Relaxed structures: ScHO2

Films of ScHO2 with (010) faces were cut to different thicknesses. Each has the bulk's composition, and bare surfaces. Indices refer to the conventional cell of the ordered crystal (Pnma). The in-plane lattice was held at the bulk's, and all atoms relaxed.

ScHO2 (Pnma), relaxed in PBE (VASP):
{"group": "Pnma", "cell": {"a": 10.374, "b": 3.239, "c": 4.816}, "sites": [["H", "4c", 0.0924, 0.25, 0.3832], ["O", "4c", 0.06, 0.25, 0.1882], ["O", "4c", 0.1941, 0.25, 0.6809], ["Sc", "4c", 0.145, 0.75, 0.9261]]}

The (010) surface of ScHO2 (Pnma), 4.9 Å film, relaxed in PBE (VASP):
24
Lattice="4.8161 0 0 0 10.3737 0 0 0 16.2387" pbc="T T F"
H 4.16 4.255 6.378
O 3.271 4.685 6.444
H 3.064 9.442 6.378
O 3.953 9.872 6.444
Sc 4.442 1.493 6.638
O 0.788 3.006 6.581
Sc 2.783 6.68 6.638
O 1.62 8.193 6.581
O 0.903 0.632 8.119
H 1.827 1.038 8.119
O 3.199 1.985 8.119
Sc 1.933 3.685 8.119
O 1.505 5.819 8.119
H 0.581 6.225 8.119
O 4.025 7.172 8.119
Sc 0.475 8.872 8.119
Sc 4.442 1.493 9.6
Sc 2.783 6.68 9.6
O 0.788 3.006 9.658
O 1.62 8.193 9.658
O 3.271 4.685 9.794
O 3.953 9.872 9.794
H 4.16 4.255 9.861
H 3.064 9.442 9.861

The (010) surface of ScHO2 (Pnma), 6.5 Å film, relaxed in PBE (VASP):
32
Lattice="4.8161 0 0 0 10.3737 0 0 0 17.858" pbc="T T F"
H 4.142 4.169 6.314
H 3.082 9.356 6.314
O 3.269 4.629 6.44
O 3.955 9.816 6.44
O 0.702 2.976 6.481
O 1.706 8.162 6.481
Sc 4.428 1.416 6.835
Sc 2.796 6.602 6.835
Sc 1.932 3.652 7.837
Sc 0.476 8.839 7.837
O 0.928 0.565 8.141
O 1.48 5.751 8.141
H 1.842 0.982 8.205
O 3.175 2.008 8.222
H 0.566 6.169 8.205
O 4.049 7.195 8.222
O 0.767 3.179 9.636
O 1.641 8.366 9.636
H 4.25 4.204 9.653
O 3.337 4.622 9.717
H 2.974 9.391 9.653
O 3.888 9.809 9.717
Sc 4.34 1.535 10.021
Sc 2.884 6.722 10.021
Sc 2.02 3.771 11.023
Sc 0.388 8.958 11.023
O 0.861 0.558 11.418
O 3.11 2.211 11.377
O 1.547 5.745 11.418
O 4.114 7.398 11.377
H 1.734 1.018 11.544
H 0.674 6.205 11.544

The (010) surface of ScHO2 (Pnma), 8.1 Å film, relaxed in PBE (VASP):
40
Lattice="4.8161 0 0 0 10.3737 0 0 0 19.4773" pbc="T T F"
H 4.171 4.231 6.383
H 3.054 9.418 6.383
O 3.281 4.666 6.46
O 3.943 9.853 6.46
O 0.768 3.03 6.563
O 1.641 8.217 6.563
Sc 4.469 1.47 6.697
Sc 2.755 6.657 6.697
Sc 1.983 3.692 8.007
Sc 0.425 8.879 8.007
O 0.931 0.629 8.114
H 1.863 1.013 8.127
O 3.228 1.992 8.133
O 1.477 5.816 8.114
H 0.545 6.2 8.127
O 3.996 7.179 8.133
Sc 4.459 1.524 9.739
O 0.867 3.153 9.739
H 4.196 4.254 9.739
O 3.261 4.585 9.739
Sc 2.765 6.711 9.739
O 1.541 8.34 9.739
H 3.028 9.441 9.739
O 3.963 9.772 9.739
O 3.228 1.992 11.344
O 3.996 7.179 11.344
O 0.931 0.629 11.364
H 1.863 1.013 11.351
O 1.477 5.816 11.364
H 0.545 6.2 11.351
Sc 1.983 3.692 11.47
Sc 0.425 8.879 11.47
Sc 4.469 1.47 12.78
Sc 2.755 6.657 12.78
O 0.768 3.03 12.914
O 1.641 8.217 12.914
O 3.281 4.666 13.017
O 3.943 9.853 13.017
H 4.171 4.231 13.095
H 3.054 9.418 13.095
